Relaxed structures: HfTa2Ge2

A uniaxial stress strained HfTa2Ge2 along [110]. Positive strain is tensile. Indices refer to the conventional cell of the ordered crystal (P4/mbm). The atoms and the rest of the lattice relaxed, so that the only stress is the imposed one.

HfTa2Ge2 (P4/mbm), -2% uniaxial strain along [110], relaxed in r2SCAN:
{"group": "Cmmm", "cell": {"a": 9.629, "b": 9.875, "c": 3.561}, "sites": [["Ge", "4g", 0.1313, 0, 0], ["Ge", "4i", 0, 0.3693, 0], ["Hf", "4e", 0.25, 0.25, 0], ["Ta", "4h", 0.1675, 0.5, 0.5], ["Ta", "4j", 0, 0.1683, 0.5]]}

HfTa2Ge2 (P4/mbm), -2% uniaxial strain along [110], relaxed in PBEsol:
{"group": "Cmmm", "cell": {"a": 9.597, "b": 9.834, "c": 3.533}, "sites": [["Ge", "4g", 0.1317, 0, 0], ["Ge", "4i", 0, 0.3689, 0], ["Hf", "4e", 0.25, 0.25, 0], ["Ta", "4h", 0.1673, 0.5, 0.5], ["Ta", "4j", 0, 0.168, 0.5]]}

HfTa2Ge2 (P4/mbm), -1% uniaxial strain along [110], relaxed in r2SCAN:
{"group": "Cmmm", "cell": {"a": 9.727, "b": 9.849, "c": 3.55}, "sites": [["Ge", "4g", 0.1313, 0, 0], ["Ge", "4i", 0, 0.369, 0], ["Hf", "4e", 0.25, 0.25, 0], ["Ta", "4h", 0.1673, 0.5, 0.5], ["Ta", "4j", 0, 0.1677, 0.5]]}

HfTa2Ge2 (P4/mbm), -1% uniaxial strain along [110], relaxed in PBEsol:
{"group": "Cmmm", "cell": {"a": 9.695, "b": 9.813, "c": 3.52}, "sites": [["Ge", "4g", 0.1317, 0, 0], ["Ge", "4i", 0, 0.3685, 0], ["Hf", "4e", 0.25, 0.25, 0], ["Ta", "4h", 0.167, 0.5, 0.5], ["Ta", "4j", 0, 0.1673, 0.5]]}

HfTa2Ge2 (P4/mbm), +1% uniaxial strain along [110], relaxed in r2SCAN:
{"group": "Cmmm", "cell": {"a": 9.803, "b": 9.924, "c": 3.527}, "sites": [["Ge", "4g", 0.1316, 0.5, 0], ["Ge", "4i", 0, 0.1315, 0], ["Hf", "4e", 0.25, 0.25, 0], ["Ta", "4h", 0.1664, 0, 0.5], ["Ta", "4j", 0, 0.3332, 0.5]]}

HfTa2Ge2 (P4/mbm), +1% uniaxial strain along [110], relaxed in PBEsol:
{"group": "Cmmm", "cell": {"a": 9.774, "b": 9.891, "c": 3.494}, "sites": [["Ge", "4g", 0.1321, 0.5, 0], ["Ge", "4i", 0, 0.132, 0], ["Hf", "4e", 0.25, 0.25, 0], ["Ta", "4h", 0.1661, 0, 0.5], ["Ta", "4j", 0, 0.3336, 0.5]]}

HfTa2Ge2 (P4/mbm), +2% uniaxial strain along [110], relaxed in r2SCAN:
{"group": "Cmmm", "cell": {"a": 9.784, "b": 10.022, "c": 3.515}, "sites": [["Ge", "4g", 0.1319, 0.5, 0], ["Ge", "4i", 0, 0.1317, 0], ["Hf", "4e", 0.25, 0.25, 0], ["Ta", "4h", 0.1658, 0, 0.5], ["Ta", "4j", 0, 0.3336, 0.5]]}

HfTa2Ge2 (P4/mbm), +2% uniaxial strain along [110], relaxed in PBEsol:
{"group": "Cmmm", "cell": {"a": 9.756, "b": 9.989, "c": 3.482}, "sites": [["Ge", "4g", 0.1324, 0.5, 0], ["Ge", "4i", 0, 0.1323, 0], ["Hf", "4e", 0.25, 0.25, 0], ["Ta", "4h", 0.1655, 0, 0.5], ["Ta", "4j", 0, 0.3341, 0.5]]}

HfTa2Ge2 (P4/mbm), +2% uniaxial strain along [110], other dimensions held, relaxed in r2SCAN:
{"group": "Cmmm", "cell": {"a": 9.825, "b": 10.022, "c": 3.539}, "sites": [["Ge", "4g", 0.132, 0.5, 0], ["Ge", "4i", 0, 0.1318, 0], ["Hf", "4e", 0.25, 0.25, 0], ["Ta", "4h", 0.1657, 0, 0.5], ["Ta", "4j", 0, 0.3338, 0.5]]}

HfTa2Ge2 (P4/mbm), +2% uniaxial strain along [110], other dimensions held, relaxed in PBEsol:
{"group": "Cmmm", "cell": {"a": 9.793, "b": 9.989, "c": 3.507}, "sites": [["Ge", "4g", 0.1325, 0.5, 0], ["Ge", "4i", 0, 0.1323, 0], ["Hf", "4e", 0.25, 0.25, 0], ["Ta", "4h", 0.1654, 0, 0.5], ["Ta", "4j", 0, 0.3342, 0.5]]}
